Relaxed structures: MgHf3Pd4

One point defect at a time was put into MgHf3Pd4: Mg vacancy; Pd vacancy; Hf vacancy (site 3 of 3). The perfect cell has 32 atoms. Its lattice was held, and the atoms relaxed.

MgHf3Pd4 (P4/mmm), relaxed in r2SCAN+SOC:
{"group": "P4/mmm", "cell": {"a": 4.669, "c": 6.493}, "sites": [["Hf", "1b", 0, 0, 0.5], ["Hf", "1c", 0.5, 0.5, 0], ["Hf", "1d", 0.5, 0.5, 0.5], ["Mg", "1a", 0, 0, 0], ["Pd", "4i", 0, 0.5, 0.2552]]}

A neutral Mg vacancy in MgHf3Pd4 (P4/mmm), 32-atom cell, relaxed in r2SCAN:
{"group": "I4/mmm", "cell": {"a": 9.345, "c": 12.977}, "sites": [["Hf", "4d", 0, 0.5, 0.25], ["Hf", "4e", 0, 0, 0.2314], ["Hf", "8f", 0.25, 0.25, 0.25], ["Hf", "8h", 0.2457, 0.2457, 0], ["Mg", "2b", 0, 0, 0.5], ["Mg", "4c", 0, 0.5, 0], ["Pd", "16n", 0, 0.2372, 0.3723], ["Pd", "16n", 0, 0.2661, 0.1285]]}

A neutral Mg vacancy in MgHf3Pd4 (P4/mmm), 32-atom cell, relaxed in PBEsol:
{"group": "I4/mmm", "cell": {"a": 9.277, "c": 12.905}, "sites": [["Hf", "4d", 0, 0.5, 0.25], ["Hf", "4e", 0, 0, 0.2342], ["Hf", "8f", 0.25, 0.25, 0.25], ["Hf", "8h", 0.2456, 0.2456, 0], ["Mg", "2b", 0, 0, 0.5], ["Mg", "4c", 0, 0.5, 0], ["Pd", "16n", 0, 0.239, 0.3735], ["Pd", "16n", 0, 0.2625, 0.1275]]}

A neutral Pd vacancy in MgHf3Pd4 (P4/mmm), 32-atom cell, relaxed in r2SCAN:
{"group": "Imm2", "cell": {"a": 9.345, "b": 9.345, "c": 12.977}, "sites": [["Hf", "4c", 0.246, 0.5, 0.502], ["Hf", "4c", 0.2469, 0, 0.4994], ["Hf", "4d", 0, 0.248, 0.999], ["Hf", "4d", 0, 0.2482, 0.2498], ["Hf", "4d", 0, 0.2534, 0.5011], ["Hf", "4d", 0, 0.255, 0.7477], ["Mg", "4c", 0.2478, 0.5, 0.7493], ["Mg", "4c", 0.25, 0.5, 0.2502], ["Pd", "2a", 0, 0, 0.122], ["Pd", "2a", 0, 0, 0.3759], ["Pd", "2a", 0, 0, 0.6258], ["Pd", "2a", 0, 0, 0.879], ["Pd", "2b", 0, 0.5, 0.1192], ["Pd", "2b", 0, 0.5, 0.3824], ["Pd", "2b", 0, 0.5, 0.8815], ["Pd", "8e", 0.2473, 0.2527, 0.6221], ["Pd", "8e", 0.248, 0.2506, 0.8762]]}

A neutral Pd vacancy in MgHf3Pd4 (P4/mmm), 32-atom cell, relaxed in PBEsol:
{"group": "Imm2", "cell": {"a": 9.277, "b": 9.277, "c": 12.905}, "sites": [["Hf", "4c", 0.2446, 0.5, 0.5022], ["Hf", "4c", 0.2452, 0, 0.4992], ["Hf", "4d", 0, 0.2477, 0.9988], ["Hf", "4d", 0, 0.2485, 0.2503], ["Hf", "4d", 0, 0.2538, 0.5019], ["Hf", "4d", 0, 0.2552, 0.7476], ["Mg", "4c", 0.2461, 0.5, 0.7487], ["Mg", "4c", 0.2499, 0, 0.7504], ["Pd", "2a", 0, 0, 0.1224], ["Pd", "2a", 0, 0, 0.3729], ["Pd", "2a", 0, 0, 0.6278], ["Pd", "2a", 0, 0, 0.8785], ["Pd", "2b", 0, 0.5, 0.1194], ["Pd", "2b", 0, 0.5, 0.3785], ["Pd", "2b", 0, 0.5, 0.882], ["Pd", "8e", 0.2484, 0.2502, 0.8759], ["Pd", "8e", 0.2499, 0.251, 0.6233]]}

A neutral Hf vacancy (site 3 of 3) in MgHf3Pd4 (P4/mmm), 32-atom cell, relaxed in r2SCAN:
{"group": "I4/mmm", "cell": {"a": 9.345, "c": 12.977}, "sites": [["Hf", "2b", 0, 0, 0.5], ["Hf", "4c", 0, 0.5, 0], ["Hf", "4d", 0, 0.5, 0.25], ["Hf", "4e", 0, 0, 0.2394], ["Hf", "8h", 0.2374, 0.2374, 0], ["Mg", "8f", 0.25, 0.25, 0.25], ["Pd", "16n", 0, 0.2429, 0.3824], ["Pd", "16n", 0, 0.263, 0.1308]]}

A neutral Hf vacancy (site 3 of 3) in MgHf3Pd4 (P4/mmm), 32-atom cell, relaxed in PBEsol:
{"group": "I4/mmm", "cell": {"a": 9.277, "c": 12.905}, "sites": [["Hf", "2b", 0, 0, 0.5], ["Hf", "4c", 0, 0.5, 0], ["Hf", "4d", 0, 0.5, 0.25], ["Hf", "4e", 0, 0, 0.24], ["Hf", "8h", 0.2375, 0.2375, 0], ["Mg", "8f", 0.25, 0.25, 0.25], ["Pd", "16n", 0, 0.2434, 0.382], ["Pd", "16n", 0, 0.261, 0.1301]]}

A neutral Hf vacancy (site 3 of 3) in MgHf3Pd4 (P4/mmm), 32-atom cell, relaxed in r2SCAN+SOC:
{"group": "I4/mmm", "cell": {"a": 9.338, "c": 12.985}, "sites": [["Hf", "2b", 0, 0, 0.5], ["Hf", "4c", 0, 0.5, 0], ["Hf", "4d", 0, 0.5, 0.25], ["Hf", "4e", 0, 0, 0.2398], ["Hf", "8h", 0.2374, 0.2374, 0], ["Mg", "8f", 0.25, 0.25, 0.25], ["Pd", "16n", 0, 0.2431, 0.3825], ["Pd", "16n", 0, 0.263, 0.1308]]}
